Relaxed structures: SrTcO3

The outermost plane of O on both faces of a (110) film of SrTcO3 was replaced by S or Se. The film has 20 atoms in its cell. They relaxed, at the in-plane lattice that an earlier step gave it.

A (110) film of SrTcO3, about 10 Å thick (on the ordered crystal's own axes), relaxed in PBEsol:
20
Lattice="4.2306 0 0 -1.5536 6.7199 0 0 0 22.3094" pbc="T T F"
O 2.184 2.601 6.578
Sr 2.213 4.984 7.128
O -0.13 0.707 7.464
O 0.116 5.635 8.045
Tc 2.805 1.953 8.111
Tc 1.284 0.549 8.908
O 2.428 3.544 9.048
O -0.013 1.771 9.659
Sr 0.312 4.185 10.339
O 1.876 0.057 10.554
O 2.355 4.851 11.755
Sr 3.919 0.723 11.97
O 0.013 3.137 12.651
O 1.803 1.365 13.261
Tc 2.947 4.359 13.401
Tc 1.426 2.956 14.199
O 2.56 5.993 14.264
O 0.13 4.201 14.845
Sr 0.464 6.645 15.181
O 2.047 2.307 15.731

A (110) film of SrTcO3, about 10 Å thick (on the ordered crystal's own axes), with S for the outermost O, relaxed in PBEsol:
20
Lattice="4.2306 0 0 -1.5536 6.7199 0 0 0 22.1528" pbc="T T F"
S 1.96 2.312 6.059
Sr 2.254 5.059 6.996
O -0.101 0.646 7.495
O 0.156 5.616 8.031
Tc 2.796 1.924 8.054
Tc 1.291 0.535 8.886
O 2.429 3.538 8.875
O 0.011 1.792 9.623
Sr 0.323 4.177 10.23
O 1.859 0.056 10.538
O 2.372 4.852 11.615
Sr 3.907 0.731 11.923
O -0.011 3.116 12.53
O 1.801 1.37 13.278
Tc 2.94 4.373 13.267
Tc 1.434 2.984 14.098
O 2.521 6.012 14.122
O 0.101 4.262 14.658
Sr 0.423 6.57 15.157
S 2.271 2.596 16.094

A (110) film of SrTcO3, about 10 Å thick (on the ordered crystal's own axes), with Se for the outermost O, relaxed in PBEsol:
20
Lattice="4.2306 0 0 -1.5536 6.7199 0 0 0 22.1528" pbc="T T F"
Se 1.994 2.224 5.917
Sr 2.289 5.07 6.97
O -0.074 0.628 7.514
O 0.194 5.608 8.036
Tc 2.821 1.924 8.086
Tc 1.312 0.524 8.882
O 2.424 3.547 8.857
O 0.023 1.798 9.625
Sr 0.329 4.178 10.231
O 1.847 0.058 10.549
O 2.383 4.85 11.604
Sr 3.901 0.73 11.922
O -0.023 3.111 12.528
O 1.807 1.361 13.296
Tc 2.918 4.384 13.27
Tc 1.41 2.984 14.067
O 2.483 6.02 14.117
O 0.074 4.28 14.639
Sr 0.388 6.558 15.183
Se 2.237 2.685 16.236
